GaSO3H (P-1)

This crystal was built from InSeO3F (P-1) by replacing F by H, then replacing Se by S, then replacing In by Ga.

r2SCAN: meta-GGA DFT (VASP), gave the structure
HSE06: hybrid DFT (VASP), at the r2SCAN geometry
PBEsol: plane-wave DFT (VASP), relaxed for itself

Computing times, on virtual CPUs of a shared Intel Xeon server
Method | k-points | One run
r2SCAN (VASP) | 7×4×4 | not given
PBEsol (VASP) | 7×4×4 | not given
MS2 (GPAW) | 7×4×4 | 9.3 min on 6 CPUs
LMBJ (VASP) | 7×4×4 | not given
DD-r2SCANH (VASP) | 4×2×2 | not given
HSE06 (VASP) | 4×3×3 | not given
HSE06+BSE (VASP) | 8×5×5 | not given
One run is the wall time to compute the 12-atom cell from scratch, at fixed geometry with those k-points, plus any analysis of its bands, orbitals and charges, which differs between methods. One run of DD-r2SCANH (VASP) leaves out the run for its permittivity. Semilocal runs correct the energies, forces and stresses of HSE06 (VASP) for a coarse k-mesh, and a single run's time leaves them out. The time of a method with +BSE in its name includes its semilocal bands and screening, but not the run whose gap it borrows.

An atom moved by 1.0 Å as the cell relaxed, so its bonds may not be those that it was built with. The cell's proportions changed by 84% as it relaxed. The formation energy's elemental references include the S8 molecule. The HSE06 k-mesh is coarse, which can put its gap about 0.05 eV off.

The crystal is triclinic (P-1). Its primitive cell in extended XYZ format, in Å:
12
Lattice="5.1383 -0.7157 0.3727 -1.9376 6.1097 -0.3616 -0.363 -0.8322 5.3038" pbc="T T T"
O 3.158 4.301 0.607
O -0.32 0.261 4.708
O -1.03 2.999 1.168
O 3.868 1.563 4.146
O 0.349 0.994 2.509
O 2.488 3.568 2.806
H 0.023 4.821 3.782
H 2.815 -0.259 1.533
S 0.068 1.565 3.901
S 2.77 2.997 1.414
Ga 4.228 0.297 1.449
Ga -1.39 4.264 3.866

Property | r2SCAN | HSE06 | PBEsol
Band gap (eV) | 4.72 | 5.81 | 4.16
Formation energy (eV/atom) | −1.152 | n/a | −1.119
Volume per atom (Å³) | 13.24 | n/a | 13.48
Bulk modulus (GPa) | n/a | n/a | 16

In r2SCAN the gap is indirect; the valence edge is mainly O p and S p. The hybrid DD-r2SCANH in the program VASP disagrees on the band gap, giving 7.53 eV. The machine-learned potential SevenNet-0 has no result, as it relaxes the crystal to another structure. Excitons were added by the Bethe-Salpeter equation (HSE06+BSE, in VASP), on r2SCAN bands moved rigidly to the gap of HSE06. In tests, such excitons' binding energies lay 10 to 90% above those of published calculations. The ions are held still. In a polar crystal their screening weakens the real binding, at times severalfold if it is well under 1 eV. The equation's k-mesh and limited bands can put its refractive index 5% off, or 10% near the absorption edge. HSE06's gap is often 1 to 3 eV too narrow in a wide-gap crystal, and about 1 eV in a thin film, which puts the excitons too low by as much, and an index up to 15% too high. In HSE06+BSE, the lowest direct exciton's binding energy is 1.24 eV, the lowest bright exciton's energy is 4.78 eV and the mean refractive index at 589 nm is 1.80. The binding energy counts from the smallest direct gap, and that exciton is dark or weak.

At 0 K, PBEsol finds no imaginary vibration at the zone centre.